Computed properties of NbCo2Ga (P4/mmm)

NbCo2Ga was built from NbCo2Al (P4/mmm; itself made from RuAl by substitution) by replacing Al by Ga.

Method
The geometry is from PBEsol (420 eV cutoff) under symmetry constraints. Values from the machine-learned potential MACE-MPA-0 follow a separate relaxation.

Computing times, on virtual CPUs of a shared Intel Xeon (Granite Rapids) server
Method | k-points | One run
PBEsol | 13×13×6 | 25 s on 1 CPU
r2SCAN | 13×13×6 | 57 s on 1 CPU
MACE-MPA-0 | n/a | under 1 s on 1 CPU
One run is the wall time to compute the 4-atom cell from scratch, at fixed geometry with those k-points, plus any analysis of its bands, orbitals and charges, which differs between methods.

The properties listed below are for a state with no moment on Co. The plasma energy is the unscreened one, from the bands' slopes on the Fermi surface, which was sampled on a fine grid of its own, and not on the k-mesh. It is not the plasmon's energy, which is shifted by transitions between bands. Among metals that have been measured, Drude fits to optical data mostly come within 10% of such values for simple and noble metals. They are up to about 40% lower for transition metals and their compounds, and lower still for strongly correlated ones. The mean over directions is a root mean square. The resistivity is only the part that phonons cause in a perfect, ordered crystal, by the Boltzmann equation with harmonic phonons and no thermal expansion. In tests, half of 39 compounds measured 1.2 to 2 times PBEsol's, in part from their defects. A third measured more, carbides often several times as much, and a few somewhat less. The mean over directions is the inverse of the mean conductivity, and is near a polycrystal's value.

Structure
The crystal is tetragonal (P4/mmm). Its primitive cell in extended XYZ format, in Å:
4
Lattice="2.7631 0 0 0 2.7631 0 0 0 6.5602" pbc="T T T"
Ga 0 0 3.28
Co 1.382 1.382 1.801
Co 1.382 1.382 4.759
Nb 0 0 0

Properties
Property | PBEsol | MACE-MPA-0
Formation energy (eV/atom) | −0.261 | −0.235
Volume per atom (Å³) | 12.52 | 13.15
Resistivity from phonons at 300 K (mean over directions), in μΩ cm | 16.7 | n/a
Drude plasma energy (mean over directions), in eV | 5.32 | n/a

It has no band gap in PBEsol, and the states at the Fermi level are mainly Co d and Nb d.

Stability
At 0 K, PBEsol finds no imaginary vibration in a supercell of 128 atoms.